Computed properties of Ta3W4Nb (Pmm2)

Ta3W4Nb was derived from Ta3W4Mo (Pmm2; itself made from W by substitution) by replacing Mo by Nb.

How was it computed?
r2SCAN: meta-GGA DFT (our DFT code), gave the structure
PBEsol: plane-wave DFT (our DFT code), relaxed for itself

Computing times, on virtual CPUs of a shared AMD EPYC server
Method | k-points | One run
r2SCAN (our DFT code) | 8×8×8 | 2.5 min on 1 CPU
PBEsol (our DFT code) | 8×8×8 | 1.9 min on 1 CPU
r2SCAN+rVV10 (VASP) | 8×8×8 | not given
HSE06 (our DFT code) | 7×7×7 | 94 s on 8 CPUs
HSEsol (our DFT code) | 7×7×7 | 94 s on 8 CPUs
PBEsol+DMFT (w2dynamics) | 8×8×8 | not given
One run is the wall time to compute the 8-atom cell from scratch, at fixed geometry with those k-points, plus any analysis of its bands, orbitals and charges, which differs between methods. DMFT's k-points and times are for primitive cells, which can have fewer atoms, and one run covers its bands and all the iterations of its loop.

The resistivity is only the part that phonons cause in a perfect, ordered crystal, by the Boltzmann equation with harmonic phonons and no thermal expansion. In tests, half of 74 compounds measured 1.1 to 2 times r2SCAN's value, or 1.2 to 2.1 times PBEsol's, in part from their defects. A quarter measured more, carbides often several times as much, and a few about a third less than was computed. Spin-orbit coupling is left out, and can matter with Ta or W: in tests with Ta, W, Re, Ir and Pt, leaving it out put the resistivity 4 to 36% low. With a mean free path under about 3 nm a real metal's resistivity begins to saturate. That is left out, and may be why PBEsol puts titanium's and vanadium's about 25% high. Vanadium's is 60% high in r2SCAN, which makes its coupling too strong. The mean over directions is the inverse of the mean conductivity, and is near a polycrystal's value.

Where are the atoms?
The crystal is orthorhombic (Pmm2). Its primitive cell in extended XYZ format, in Å:
8
Lattice="5.1583 0 0 0 5.1865 0 0 0 5.1365" pbc="T T T"
Nb 0 2.593 3.851
Ta 2.579 1.279 5.123
Ta 2.579 3.907 5.123
Ta 2.579 2.593 2.54
W 0 2.593 1.274
W 3.877 0 2.586
W 1.281 0 2.586
W 0 0 0.032

What does the calculation predict?
Method | Formation energy (eV/atom) | Volume per atom (Å³) | Resistivity from phonons at 300 K (mean over directions), in μΩ cm | Bulk modulus (GPa)
r2SCAN | 0.081 | 17.18 | 69.7 | n/a
PBEsol | 0.079 | 16.89 | 67.6 | 253

It has no band gap in r2SCAN, and the states at the Fermi level are mainly Ta d and W d. It has none in HSE06 or HSEsol either. Dynamical mean-field theory (PBEsol+DMFT in w2dynamics; U = 3 eV and J = 0.48 eV on Nb d) describes the paramagnet at 600 K. Such results depend on U and J. The paramagnet is a Fermi liquid. It has a mass enhancement of 1.0 and no large unscreened d moment.

What is known of its stability?
At 0 K, r2SCAN finds no imaginary vibration in a supercell of 64 atoms. In r2SCAN it is unstable against its elements.